Relaxed structures: Ge3Si13

Biaxial strain was applied to Ge3Si13 in the (001) plane. Positive strain is tensile. Indices refer to the conventional cell of the ordered crystal (Pm). On the cubic axes of the simpler crystal in which Si and Ge aren't told apart, (001) is of the type {111}. The atoms and the rest of the lattice relaxed, so that the only stress is the imposed one.

Ge3Si13 (Pm), -1.5% biaxial strain in the (001) plane, relaxed in PBE (GPAW):
{"group": "Pm", "cell": {"a": 6.663, "b": 3.85, "c": 13.027, "beta": 99.84}, "sites": [["Ge", "1a", 0.6876, 0, 0.0628], ["Ge", "1a", 0.8754, 0, 0.6253], ["Ge", "1b", 0.3746, 0.5, 0.6251], ["Si", "1a", 0.1248, 0, 0.3745], ["Si", "1a", 0.186, 0, 0.5582], ["Si", "1a", 0.371, 0, 0.1271], ["Si", "1a", 0.4365, 0, 0.3116], ["Si", "1a", 0.6249, 0, 0.8743], ["Si", "1a", 0.939, 0, 0.8146], ["Si", "1b", 0.1257, 0.5, 0.8777], ["Si", "1b", 0.1878, 0.5, 0.0631], ["Si", "1b", 0.4372, 0.5, 0.814], ["Si", "1b", 0.6245, 0.5, 0.3736], ["Si", "1b", 0.686, 0.5, 0.5581], ["Si", "1b", 0.8807, 0.5, 0.128], ["Si", "1b", 0.9382, 0.5, 0.3121]]}

Ge3Si13 (Pm), -0.75% biaxial strain in the (001) plane, relaxed in PBE (GPAW):
{"group": "Pm", "cell": {"a": 6.713, "b": 3.879, "c": 12.99, "beta": 99.94}, "sites": [["Ge", "1a", 0.6878, 0, 0.0632], ["Ge", "1a", 0.8753, 0, 0.6249], ["Ge", "1b", 0.3745, 0.5, 0.6247], ["Si", "1a", 0.1247, 0, 0.3742], ["Si", "1a", 0.1862, 0, 0.5585], ["Si", "1a", 0.3708, 0, 0.1267], ["Si", "1a", 0.4366, 0, 0.312], ["Si", "1a", 0.6248, 0, 0.874], ["Si", "1a", 0.9391, 0, 0.8149], ["Si", "1b", 0.1256, 0.5, 0.8773], ["Si", "1b", 0.1879, 0.5, 0.0634], ["Si", "1b", 0.4374, 0.5, 0.8144], ["Si", "1b", 0.6244, 0.5, 0.3733], ["Si", "1b", 0.6861, 0.5, 0.5584], ["Si", "1b", 0.8806, 0.5, 0.1277], ["Si", "1b", 0.9383, 0.5, 0.3125]]}

Ge3Si13 (Pm), +0.75% biaxial strain in the (001) plane, relaxed in PBE (GPAW):
{"group": "Pm", "cell": {"a": 6.815, "b": 3.938, "c": 12.921, "beta": 100.15}, "sites": [["Ge", "1a", 0.6881, 0, 0.0641], ["Ge", "1a", 0.875, 0, 0.6241], ["Ge", "1b", 0.3743, 0.5, 0.6239], ["Si", "1a", 0.1245, 0, 0.3736], ["Si", "1a", 0.1864, 0, 0.5592], ["Si", "1a", 0.3706, 0, 0.1261], ["Si", "1a", 0.4368, 0, 0.3126], ["Si", "1a", 0.6246, 0, 0.8734], ["Si", "1a", 0.9392, 0, 0.8156], ["Si", "1b", 0.1254, 0.5, 0.8767], ["Si", "1b", 0.188, 0.5, 0.064], ["Si", "1b", 0.4377, 0.5, 0.815], ["Si", "1b", 0.6242, 0.5, 0.3726], ["Si", "1b", 0.6864, 0.5, 0.559], ["Si", "1b", 0.8805, 0.5, 0.1271], ["Si", "1b", 0.9386, 0.5, 0.3131]]}

Ge3Si13 (Pm), +1.5% biaxial strain in the (001) plane, relaxed in PBE (GPAW):
{"group": "Pm", "cell": {"a": 6.865, "b": 3.967, "c": 12.889, "beta": 100.25}, "sites": [["Ge", "1a", 0.6882, 0, 0.0644], ["Ge", "1a", 0.8749, 0, 0.6237], ["Ge", "1b", 0.3741, 0.5, 0.6235], ["Si", "1a", 0.1244, 0, 0.3733], ["Si", "1a", 0.1865, 0, 0.5595], ["Si", "1a", 0.3705, 0, 0.1258], ["Si", "1a", 0.4369, 0, 0.3129], ["Si", "1a", 0.6245, 0, 0.8731], ["Si", "1a", 0.9392, 0, 0.8159], ["Si", "1b", 0.1253, 0.5, 0.8764], ["Si", "1b", 0.1881, 0.5, 0.0643], ["Si", "1b", 0.4379, 0.5, 0.8153], ["Si", "1b", 0.6241, 0.5, 0.3723], ["Si", "1b", 0.6864, 0.5, 0.5593], ["Si", "1b", 0.8804, 0.5, 0.1268], ["Si", "1b", 0.9387, 0.5, 0.3134]]}

Ge3Si13 (Pm), +1.5% biaxial strain in the (001) plane, other dimensions held, relaxed in PBE (GPAW):
{"group": "Pm", "cell": {"a": 6.865, "b": 3.967, "c": 12.964, "beta": 100.19}, "sites": [["Ge", "1a", 0.6882, 0, 0.0642], ["Ge", "1a", 0.8749, 0, 0.6239], ["Ge", "1b", 0.3742, 0.5, 0.6237], ["Si", "1a", 0.1245, 0, 0.3735], ["Si", "1a", 0.1864, 0, 0.5593], ["Si", "1a", 0.3705, 0, 0.126], ["Si", "1a", 0.4368, 0, 0.3127], ["Si", "1a", 0.6245, 0, 0.8733], ["Si", "1a", 0.9392, 0, 0.8157], ["Si", "1b", 0.1253, 0.5, 0.8766], ["Si", "1b", 0.188, 0.5, 0.0642], ["Si", "1b", 0.4378, 0.5, 0.8151], ["Si", "1b", 0.6242, 0.5, 0.3725], ["Si", "1b", 0.6864, 0.5, 0.5591], ["Si", "1b", 0.8805, 0.5, 0.127], ["Si", "1b", 0.9386, 0.5, 0.3132]]}
